Relaxed structures from a DFT study of As on Ti's site in TiO2 (P42/mnm)

They can include metastable forms and reference structures, such as a clean host or a free molecule. Learned potentials proposed many of the starting structures, and made any amorphous part.

A periodic cell (AsO52Ti25, net moment 1 μB), relaxed in HSE06:
78
Lattice="9.1927 0 -2.9531 0 4.5963 -8.8593 4.5963 9.1927 0" pbc="T T T"
O 8.326 5.468 -10.407
Ti 6.913 6.885 -10.35
O 10.095 8.3 -10.341
O 8.309 10.092 -10.336
Ti 11.517 11.508 -10.325
O 10.096 12.894 -10.343
As 0.006 4.596 -8.86
Ti 4.596 4.604 -8.864
O 1.362 5.958 -8.86
O 6.019 5.986 -8.867
O 10.595 5.995 -8.856
O 3.185 7.763 -8.863
O 7.803 7.778 -8.87
Ti 4.582 9.165 -8.87
Ti 9.188 9.201 -8.86
O 6.009 10.583 -8.863
O 10.607 10.602 -8.865
O 7.801 12.38 -8.864
O 12.397 12.386 -8.856
Ti 9.199 4.596 -8.823
O 0.875 3.723 -7.451
O 5.498 3.696 -7.377
O 3.71 5.486 -7.388
O 8.298 5.489 -7.378
Ti 2.294 6.89 -7.376
Ti 6.896 6.892 -7.389
O 5.491 8.289 -7.389
O 10.093 8.299 -7.386
O 3.707 10.081 -7.391
O 8.306 10.087 -7.389
O 12.892 10.085 -7.394
Ti 6.88 11.494 -7.402
Ti 11.481 11.483 -7.38
O 3.185 3.198 -5.917
O 7.807 3.178 -5.898
Ti 4.606 4.595 -5.907
Ti 9.199 4.585 -5.897
O 6.007 5.996 -5.909
O 10.609 6.002 -5.9
O 3.19 7.779 -5.916
O 7.796 7.784 -5.912
Ti 4.602 9.198 -5.916
Ti 9.203 9.188 -5.913
O 5.995 10.608 -5.921
O 10.614 10.584 -5.9
Ti 2.328 2.295 -4.439
Ti 6.922 2.288 -4.417
O 0.905 3.703 -4.43
O 5.496 3.695 -4.431
O 10.093 3.704 -4.427
O 3.707 5.483 -4.431
O 8.311 5.494 -4.427
Ti 2.307 6.892 -4.43
Ti 6.905 6.896 -4.432
Ti 11.508 6.895 -4.439
O 5.505 8.294 -4.447
O 10.09 8.297 -4.431
O 8.304 10.087 -4.438
O 12.923 10.063 -4.36
O 1.406 1.401 -2.962
O 6 1.404 -2.954
O 3.192 3.182 -2.952
O 7.791 3.201 -2.954
Ti 4.613 4.589 -2.959
O 10.615 6.019 -2.955
O 3.203 7.784 -2.962
O 7.782 7.797 -2.952
O 12.438 7.825 -2.954
Ti 4.602 9.19 -2.985
Ti 9.204 9.178 -2.951
Ti 9.215 4.618 -2.938
O 5.998 6.005 -2.948
O 3.706 0.889 -1.474
Ti 2.282 2.277 -1.494
O 5.491 3.692 -1.48
O 3.707 5.482 -1.476
Ti 6.877 6.906 -1.466
O 5.476 8.315 -1.405

A periodic cell (AsO52Ti25, charge -1), relaxed in HSE06:
78
Lattice="9.1927 0 -2.9531 0 4.5963 -8.8593 4.5963 9.1927 0" pbc="T T T"
Ti 6.902 6.881 -10.337
O 10.085 8.293 -10.328
O 8.294 10.075 -10.334
Ti 11.485 11.482 -10.343
O 10.079 12.891 -10.328
O 8.278 5.519 -10.217
As 0.013 4.612 -8.859
Ti 4.599 4.604 -8.855
O 10.608 6.01 -8.851
O 1.461 6.053 -8.856
O 3.218 7.811 -8.857
Ti 4.601 9.19 -8.853
Ti 9.184 9.195 -8.86
O 5.994 10.626 -8.859
O 10.579 10.586 -8.853
O 7.771 12.403 -8.861
O 12.368 12.379 -8.859
Ti 9.2 4.598 -8.85
O 5.984 6.01 -8.847
O 7.779 7.796 -8.847
O 5.483 3.705 -7.39
O 3.703 5.492 -7.376
Ti 2.311 6.911 -7.374
Ti 6.904 6.894 -7.379
O 5.498 8.31 -7.39
O 10.084 8.298 -7.38
O 3.705 10.093 -7.386
O 8.299 10.083 -7.381
O 12.892 10.098 -7.421
Ti 6.892 11.5 -7.368
Ti 11.495 11.482 -7.401
O 0.927 3.679 -7.254
O 8.289 5.498 -7.346
O 3.216 3.185 -5.895
O 7.772 3.197 -5.918
Ti 4.601 4.591 -5.904
Ti 9.188 4.595 -5.913
O 6 5.998 -5.905
O 10.59 5.99 -5.914
O 3.202 7.797 -5.899
O 7.792 7.789 -5.906
Ti 4.603 9.194 -5.899
Ti 9.198 9.199 -5.908
O 6.021 10.591 -5.893
O 10.58 10.601 -5.916
O 12.876 10.114 -4.55
O 5.504 8.291 -4.466
Ti 2.3 2.303 -4.416
Ti 6.903 2.291 -4.444
O 0.902 3.691 -4.392
O 5.494 3.705 -4.43
O 10.087 3.694 -4.425
O 3.709 5.49 -4.432
O 8.295 5.477 -4.423
Ti 2.301 6.892 -4.424
Ti 6.892 6.896 -4.436
Ti 11.485 6.878 -4.428
O 10.088 8.296 -4.436
O 8.31 10.083 -4.421
O 1.425 1.41 -2.954
O 6.023 1.385 -2.95
O 3.213 3.201 -2.956
O 7.797 3.164 -2.954
Ti 9.191 4.594 -2.956
O 6.013 5.991 -2.964
O 10.57 5.972 -2.955
O 12.32 7.728 -2.954
O 3.186 7.78 -2.96
O 7.811 7.776 -2.967
Ti 4.598 9.187 -2.958
Ti 9.192 9.181 -2.956
Ti 4.611 4.596 -2.95
O 5.526 8.274 -1.603
O 3.711 0.897 -1.483
Ti 2.311 2.31 -1.476
O 5.498 3.713 -1.477
O 3.707 5.494 -1.483
Ti 6.889 6.901 -1.476

A periodic cell (AsO52Ti25, net moment 1 μB), relaxed in HSE06:
78
Lattice="9.1927 0 -2.9531 0 4.5963 -8.8593 4.5963 9.1927 0" pbc="T T T"
As 9.194 4.599 -11.772
O 8.334 5.459 -10.416
Ti 6.9 6.902 -10.351
O 10.09 8.31 -10.344
O 8.3 10.098 -10.338
Ti 11.526 11.498 -10.32
O 10.082 12.901 -10.347
Ti 4.601 4.597 -8.856
O 1.345 5.942 -8.85
O 6.022 5.984 -8.873
O 10.589 5.994 -8.864
O 3.166 7.76 -8.862
O 7.805 7.776 -8.876
Ti 9.192 9.199 -8.853
O 6.01 10.585 -8.856
O 10.594 10.618 -8.875
O 7.8 12.375 -8.856
O 12.384 12.402 -8.868
Ti 9.19 4.601 -8.768
Ti 4.565 9.17 -8.838
O 0.863 3.733 -7.464
O 12.859 10.117 -7.474
O 5.49 3.702 -7.38
O 3.708 5.492 -7.389
O 8.307 5.483 -7.39
Ti 2.296 6.877 -7.373
Ti 6.86 6.92 -7.397
O 5.494 8.282 -7.416
O 10.094 8.306 -7.392
O 3.693 10.089 -7.414
O 8.305 10.087 -7.386
Ti 6.885 11.491 -7.401
Ti 11.491 11.47 -7.377
O 3.185 3.203 -5.922
O 7.813 3.167 -5.892
Ti 4.617 4.587 -5.905
Ti 9.185 4.588 -5.856
O 6.015 5.987 -5.919
O 10.602 6.002 -5.896
O 3.181 7.772 -5.919
O 7.806 7.778 -5.924
Ti 4.593 9.205 -5.856
Ti 9.199 9.175 -5.909
O 5.994 10.614 -5.922
O 10.628 10.578 -5.892
O 5.525 8.268 -4.526
Ti 2.338 2.285 -4.45
Ti 6.924 2.272 -4.409
O 0.897 3.704 -4.444
O 5.496 3.701 -4.426
O 10.089 3.703 -4.425
O 3.707 5.488 -4.433
O 8.31 5.49 -4.431
Ti 2.314 6.881 -4.432
Ti 6.88 6.919 -4.44
Ti 11.505 6.888 -4.447
O 10.084 8.3 -4.425
O 8.299 10.088 -4.444
O 8.329 0.868 -4.267
O 1.418 1.419 -2.966
O 3.19 3.188 -2.951
O 10.616 6.033 -2.954
O 3.179 7.772 -2.961
O 5.991 1.416 -2.949
O 7.783 3.208 -2.947
Ti 4.612 4.591 -2.945
Ti 9.209 4.628 -2.922
O 5.983 6.028 -2.943
O 7.76 7.81 -2.947
O 12.446 7.849 -2.945
Ti 4.597 9.193 -2.94
Ti 9.2 9.173 -2.939
O 3.696 0.891 -1.471
Ti 2.289 2.277 -1.508
O 5.488 3.697 -1.482
O 3.703 5.489 -1.477
Ti 6.861 6.918 -1.461
O 5.464 8.328 -1.314

A periodic cell (AsO52Ti25, charge +1), relaxed in DD-RSH-CAM:
78
Lattice="9.1927 0 -2.9531 0 4.5963 -8.8593 4.5963 9.1927 0" pbc="T T T"
O 8.337 5.455 -10.444
Ti 6.917 6.883 -10.353
O 10.087 8.309 -10.343
O 8.317 10.092 -10.336
Ti 11.509 11.517 -10.309
O 10.09 12.905 -10.341
Ti 4.597 4.614 -8.863
O 1.336 5.934 -8.859
O 6.026 5.992 -8.868
O 10.594 5.998 -8.858
O 3.156 7.749 -8.864
O 7.8 7.773 -8.871
Ti 4.573 9.168 -8.896
O 6.01 10.584 -8.864
O 10.62 10.618 -8.859
O 7.794 12.37 -8.861
O 12.396 12.389 -8.851
Ti 9.198 4.597 -8.789
Ti 9.187 9.194 -8.847
O 5.455 12.934 -7.493
O 5.494 3.702 -7.373
O 3.71 5.485 -7.389
O 8.311 5.484 -7.4
Ti 2.295 6.877 -7.371
Ti 6.882 6.904 -7.387
O 5.482 8.291 -7.383
O 10.087 8.307 -7.382
O 3.707 10.078 -7.381
O 8.31 10.084 -7.386
O 12.904 10.072 -7.364
Ti 6.885 11.499 -7.411
Ti 11.467 11.507 -7.362
Ti 4.597 9.211 -5.953
O 3.169 3.195 -5.923
O 7.806 3.178 -5.887
Ti 4.603 4.601 -5.901
Ti 9.194 4.58 -5.861
O 6.009 6.004 -5.905
O 10.615 6.017 -5.892
O 3.18 7.772 -5.918
O 7.784 7.784 -5.906
Ti 9.196 9.187 -5.909
O 5.988 10.611 -5.924
O 10.624 10.592 -5.888
Ti 2.33 2.282 -4.451
Ti 6.912 2.285 -4.401
O 0.891 3.716 -4.447
O 5.482 3.706 -4.427
O 10.086 3.711 -4.43
O 3.706 5.483 -4.429
O 8.311 5.498 -4.429
Ti 2.304 6.894 -4.43
Ti 6.912 6.885 -4.426
Ti 11.5 6.907 -4.441
O 5.482 8.305 -4.411
O 10.082 8.304 -4.423
O 8.299 10.087 -4.437
O 8.336 0.857 -4.319
O 1.397 1.399 -2.96
O 6 1.419 -2.951
O 3.173 3.171 -2.952
Ti 4.607 4.593 -2.963
O 3.2 7.79 -2.954
O 12.457 7.856 -2.95
Ti 4.599 9.189 -3.021
O 7.783 3.204 -2.948
Ti 9.22 4.616 -2.916
O 5.994 6.015 -2.94
O 10.637 6.04 -2.947
O 7.768 7.797 -2.943
Ti 9.193 9.173 -2.948
O 3.703 0.884 -1.471
Ti 2.282 2.272 -1.504
O 5.475 3.697 -1.475
O 3.706 5.479 -1.469
Ti 6.878 6.899 -1.458
O 5.456 8.334 -1.368
As 4.598 9.191 -0.001

A periodic cell (AsO52Ti25, charge -1), relaxed in DD-RSH-CAM:
78
Lattice="9.1927 0 -2.9531 0 4.5963 -8.8593 4.5963 9.1927 0" pbc="T T T"
Ti 6.901 6.883 -10.336
O 10.083 8.296 -10.326
O 8.298 10.07 -10.333
Ti 11.486 11.482 -10.344
O 10.073 12.893 -10.326
O 8.28 5.519 -10.216
As 0.016 4.617 -8.858
Ti 4.598 4.606 -8.856
Ti 9.199 4.598 -8.856
O 1.465 6.056 -8.857
O 3.217 7.81 -8.857
Ti 4.6 9.192 -8.855
Ti 9.186 9.193 -8.859
O 5.996 10.631 -8.858
O 10.582 10.59 -8.852
O 7.767 12.4 -8.86
O 12.363 12.374 -8.857
O 5.986 6.014 -8.849
O 10.612 6.013 -8.849
O 7.775 7.794 -8.848
O 5.479 3.709 -7.39
O 3.708 5.49 -7.375
Ti 2.31 6.91 -7.373
Ti 6.905 6.892 -7.382
O 5.495 8.313 -7.392
O 10.081 8.299 -7.379
O 3.707 10.088 -7.387
O 8.302 10.079 -7.381
O 12.898 10.093 -7.422
Ti 6.893 11.5 -7.368
Ti 11.497 11.482 -7.398
O 0.927 3.681 -7.252
O 8.295 5.491 -7.345
O 3.215 3.182 -5.895
O 7.768 3.196 -5.917
Ti 4.6 4.591 -5.903
Ti 9.188 4.595 -5.908
O 6.005 6.004 -5.906
O 10.592 5.993 -5.914
O 3.199 7.794 -5.898
O 7.787 7.783 -5.906
Ti 4.604 9.195 -5.903
Ti 9.198 9.198 -5.908
O 6.025 10.592 -5.895
O 10.581 10.604 -5.915
O 12.879 10.114 -4.551
O 5.499 8.296 -4.467
Ti 2.299 2.303 -4.419
Ti 6.901 2.291 -4.445
O 0.895 3.696 -4.391
O 5.491 3.708 -4.43
O 10.085 3.697 -4.425
O 3.711 5.489 -4.432
O 8.297 5.473 -4.42
Ti 2.301 6.892 -4.423
Ti 6.892 6.897 -4.433
Ti 11.485 6.878 -4.427
O 10.083 8.298 -4.437
O 8.313 10.08 -4.421
O 1.43 1.416 -2.956
O 6.026 1.387 -2.951
O 3.209 3.197 -2.957
O 7.794 3.159 -2.954
Ti 4.61 4.598 -2.951
Ti 9.192 4.593 -2.955
O 6.017 5.993 -2.963
O 10.57 5.972 -2.955
O 12.314 7.724 -2.954
O 3.181 7.777 -2.96
O 7.809 7.772 -2.966
Ti 4.598 9.187 -2.955
Ti 9.192 9.179 -2.956
O 5.526 8.277 -1.605
O 3.716 0.895 -1.485
Ti 2.31 2.311 -1.475
O 5.494 3.717 -1.478
O 3.709 5.489 -1.485
Ti 6.891 6.901 -1.477

A periodic cell (AsO52Ti25, net moment 1 μB), relaxed in DD-RSH-CAM:
78
Lattice="9.1927 0 -2.9531 0 4.5963 -8.8593 4.5963 9.1927 0" pbc="T T T"
As 9.195 4.598 -11.772
O 8.338 5.456 -10.421
Ti 6.896 6.908 -10.354
O 10.084 8.313 -10.344
O 8.305 10.094 -10.34
Ti 11.526 11.502 -10.322
O 10.079 12.907 -10.35
Ti 4.603 4.595 -8.855
O 6.027 5.989 -8.874
O 10.592 5.996 -8.859
O 3.161 7.755 -8.861
O 7.801 7.772 -8.876
Ti 9.195 9.197 -8.856
O 6.015 10.586 -8.857
O 10.598 10.621 -8.876
O 7.8 12.37 -8.858
O 12.38 12.399 -8.868
Ti 9.192 4.599 -8.782
O 1.347 5.945 -8.844
Ti 4.565 9.17 -8.841
O 0.862 3.735 -7.469
O 12.866 10.112 -7.477
O 5.489 3.705 -7.38
O 3.712 5.487 -7.39
O 8.311 5.476 -7.394
Ti 2.294 6.874 -7.372
Ti 6.863 6.918 -7.396
O 5.489 8.285 -7.414
O 10.087 8.308 -7.392
O 3.701 10.083 -7.412
O 8.311 10.083 -7.385
Ti 6.893 11.484 -7.403
Ti 11.502 11.46 -7.377
O 3.18 3.198 -5.922
O 7.809 3.162 -5.891
Ti 4.617 4.586 -5.907
Ti 9.183 4.587 -5.857
O 6.018 5.991 -5.921
O 10.605 6.005 -5.895
O 3.175 7.767 -5.922
O 7.803 7.775 -5.923
Ti 4.594 9.205 -5.858
Ti 9.199 9.172 -5.907
O 6 10.619 -5.928
O 10.635 10.581 -5.891
Ti 11.506 6.891 -4.45
O 5.519 8.273 -4.528
Ti 2.33 2.283 -4.448
Ti 6.923 2.273 -4.404
O 0.894 3.71 -4.449
O 5.491 3.706 -4.427
O 10.087 3.709 -4.425
O 3.708 5.483 -4.434
O 8.312 5.487 -4.432
Ti 2.318 6.885 -4.431
Ti 6.869 6.928 -4.439
O 10.078 8.303 -4.421
O 8.303 10.089 -4.446
O 8.33 0.868 -4.254
O 1.423 1.424 -2.962
O 3.186 3.185 -2.95
O 10.622 6.037 -2.955
O 3.175 7.771 -2.957
O 5.991 1.42 -2.949
O 7.78 3.206 -2.948
Ti 4.609 4.596 -2.95
Ti 9.208 4.63 -2.926
O 5.985 6.033 -2.942
O 7.753 7.808 -2.947
O 12.443 7.846 -2.94
Ti 4.598 9.194 -2.927
Ti 9.193 9.177 -2.94
O 3.7 0.89 -1.469
Ti 2.288 2.278 -1.507
O 5.484 3.701 -1.484
O 3.704 5.484 -1.474
Ti 6.862 6.916 -1.457
O 5.464 8.328 -1.302
